Relaxed structures: V3Ir

Films of V3Ir with (110) faces were cut to different thicknesses. Each has the bulk's composition, and bare surfaces. The in-plane lattice was held at the bulk's, and all atoms relaxed.

V3Ir (Fm-3m), relaxed in r2SCAN:
{"group": "Fm-3m", "cell": {"a": 5.967}, "sites": [["Ir", "4b", 0, 0, 0.5], ["V", "4a", 0, 0, 0], ["V", "8c", 0.25, 0.25, 0.25]]}

V3Ir (Fm-3m), relaxed in PBEsol:
{"group": "Fm-3m", "cell": {"a": 5.933}, "sites": [["Ir", "4b", 0, 0, 0.5], ["V", "4a", 0, 0, 0], ["V", "8c", 0.25, 0.25, 0.25]]}

V3Ir (Fm-3m), relaxed in r2SCAN+rVV10:
{"group": "Fm-3m", "cell": {"a": 5.952}, "sites": [["Ir", "4b", 0, 0, 0.5], ["V", "4a", 0, 0, 0], ["V", "8c", 0.25, 0.25, 0.25]]}

The (110) surface of V3Ir (Fm-3m), 4.2 Å film, relaxed in r2SCAN:
8
Lattice="4.2192 0 0 0 5.9669 0 0 0 15.0976" pbc="T T F"
Ir 2.11 0 6.604
V 0 1.426 6.588
V 2.11 2.983 6.614
V 0 4.541 6.588
V 0 0 8.483
V 2.11 1.557 8.509
Ir 0 2.983 8.494
V 2.11 4.41 8.509

The (110) surface of V3Ir (Fm-3m), 4.2 Å film, relaxed in PBEsol:
8
Lattice="4.1952 0 0 0 5.9329 0 0 0 15.0976" pbc="T T F"
Ir 2.098 0 6.594
V 0 1.423 6.597
V 2.098 2.966 6.621
V 0 4.51 6.597
V 0 0 8.476
V 2.098 1.544 8.5
Ir 0 2.966 8.503
V 2.098 4.389 8.5

The (110) surface of V3Ir (Fm-3m), 4.2 Å film, relaxed in r2SCAN+rVV10:
8
Lattice="4.2086 0 0 0 5.9519 0 0 0 15.0976" pbc="T T F"
Ir 2.104 0 6.604
V 0 1.428 6.581
V 2.104 2.976 6.609
V 0 4.523 6.581
V 0 0 8.489
V 2.104 1.547 8.516
Ir 0 2.976 8.494
V 2.104 4.404 8.516

The (110) surface of V3Ir (Fm-3m), 6.3 Å film, relaxed in r2SCAN:
12
Lattice="4.2192 0 0 0 5.9669 0 0 0 17.1952" pbc="T T F"
V 0 1.467 6.525
V 2.11 2.983 6.51
V 0 4.5 6.525
Ir 2.11 0 6.62
V 0 0 8.598
V 2.11 1.524 8.598
Ir 0 2.983 8.598
V 2.11 4.443 8.598
Ir 2.11 0 10.575
V 0 1.467 10.67
V 2.11 2.983 10.685
V 0 4.5 10.67

The (110) surface of V3Ir (Fm-3m), 6.3 Å film, relaxed in PBEsol:
12
Lattice="4.1952 0 0 0 5.9329 0 0 0 17.1952" pbc="T T F"
V 0 1.46 6.544
V 2.098 2.966 6.526
V 0 4.473 6.544
Ir 2.098 0 6.622
V 0 0 8.598
V 2.098 1.517 8.598
Ir 0 2.966 8.598
V 2.098 4.416 8.598
Ir 2.098 0 10.574
V 0 1.46 10.651
V 2.098 2.966 10.67
V 0 4.473 10.651

The (110) surface of V3Ir (Fm-3m), 6.3 Å film, relaxed in r2SCAN+rVV10:
12
Lattice="4.2086 0 0 0 5.9519 0 0 0 17.1952" pbc="T T F"
V 0 1.464 6.523
V 2.104 2.976 6.51
V 0 4.488 6.523
Ir 2.104 0 6.622
V 0 0 8.598
V 2.104 1.52 8.598
Ir 0 2.976 8.598
V 2.104 4.432 8.598
Ir 2.104 0 10.573
V 0 1.464 10.672
V 2.104 2.976 10.686
V 0 4.488 10.672

The (110) surface of V3Ir (Fm-3m), 8.4 Å film, relaxed in r2SCAN:
16
Lattice="4.2192 0 0 0 5.9669 0 0 0 19.2928" pbc="T T F"
V 0 1.476 6.524
V 2.11 2.983 6.519
V 0 4.491 6.524
Ir 2.11 0 6.597
V 0 0 8.589
V 2.11 1.502 8.575
Ir 0 2.983 8.585
V 2.11 4.465 8.575
Ir 2.11 0 10.708
V 0 1.482 10.718
V 2.11 2.983 10.704
V 0 4.485 10.718
Ir 0 2.983 12.696
V 0 0 12.774
V 2.11 1.507 12.769
V 2.11 4.46 12.769

The (110) surface of V3Ir (Fm-3m), 8.4 Å film, relaxed in PBEsol:
16
Lattice="4.1952 0 0 0 5.9329 0 0 0 19.2928" pbc="T T F"
V 0 1.468 6.549
V 2.098 2.966 6.548
V 0 4.465 6.549
Ir 2.098 0 6.603
V 0 0 8.588
V 2.098 1.495 8.581
Ir 0 2.966 8.599
V 2.098 4.438 8.581
Ir 2.098 0 10.694
V 0 1.471 10.712
V 2.098 2.966 10.704
V 0 4.462 10.712
V 0 0 12.745
V 2.098 1.498 12.744
Ir 0 2.966 12.69
V 2.098 4.435 12.744

The (110) surface of V3Ir (Fm-3m), 8.4 Å film, relaxed in r2SCAN+rVV10:
16
Lattice="4.2086 0 0 0 5.9519 0 0 0 19.2928" pbc="T T F"
V 0 1.473 6.524
V 2.104 2.976 6.521
V 0 4.478 6.524
Ir 2.104 0 6.602
V 0 0 8.592
V 2.104 1.498 8.578
Ir 0 2.976 8.586
V 2.104 4.454 8.578
Ir 2.104 0 10.706
V 0 1.478 10.714
V 2.104 2.976 10.701
V 0 4.474 10.714
Ir 0 2.976 12.691
V 0 0 12.771
V 2.104 1.502 12.768
V 2.104 4.449 12.768

The (110) surface of V3Ir (Fm-3m), 10.5 Å film, relaxed in r2SCAN:
20
Lattice="4.2192 0 0 0 5.9669 0 0 0 21.3904" pbc="T T F"
V 0 1.481 6.51
V 2.11 2.983 6.505
V 0 4.486 6.51
Ir 2.11 0 6.597
V 0 0 8.591
V 2.11 1.505 8.583
Ir 0 2.983 8.567
V 2.11 4.462 8.583
Ir 2.11 0 10.695
V 0 1.487 10.695
V 2.11 2.983 10.695
V 0 4.479 10.695
V 0 0 12.799
V 2.11 1.505 12.808
Ir 0 2.983 12.823
V 2.11 4.462 12.808
Ir 2.11 0 14.793
V 0 1.481 14.88
V 2.11 2.983 14.885
V 0 4.486 14.88

The (110) surface of V3Ir (Fm-3m), 10.5 Å film, relaxed in PBEsol:
20
Lattice="4.1952 0 0 0 5.9329 0 0 0 21.3904" pbc="T T F"
V 0 1.473 6.542
V 2.098 2.966 6.538
V 0 4.46 6.542
Ir 2.098 0 6.607
V 0 0 8.597
V 2.098 1.497 8.595
Ir 0 2.966 8.588
V 2.098 4.436 8.595
Ir 2.098 0 10.695
V 0 1.479 10.695
V 2.098 2.966 10.695
V 0 4.454 10.695
V 0 0 12.794
V 2.098 1.497 12.795
Ir 0 2.966 12.803
V 2.098 4.436 12.795
Ir 2.098 0 14.783
V 0 1.473 14.848
V 0 4.46 14.848
V 2.098 2.966 14.852

The (110) surface of V3Ir (Fm-3m), 10.5 Å film, relaxed in r2SCAN+rVV10:
20
Lattice="4.2086 0 0 0 5.9519 0 0 0 21.3904" pbc="T T F"
V 0 1.478 6.513
V 2.104 2.976 6.509
V 0 4.474 6.513
Ir 2.104 0 6.604
V 0 0 8.596
V 2.104 1.501 8.588
Ir 0 2.976 8.572
V 2.104 4.451 8.588
Ir 2.104 0 10.695
V 0 1.485 10.695
V 2.104 2.976 10.695
V 0 4.467 10.695
V 0 0 12.794
V 2.104 1.501 12.802
Ir 0 2.976 12.819
V 2.104 4.451 12.802
Ir 2.104 0 14.786
V 0 1.478 14.878
V 2.104 2.976 14.881
V 0 4.474 14.878
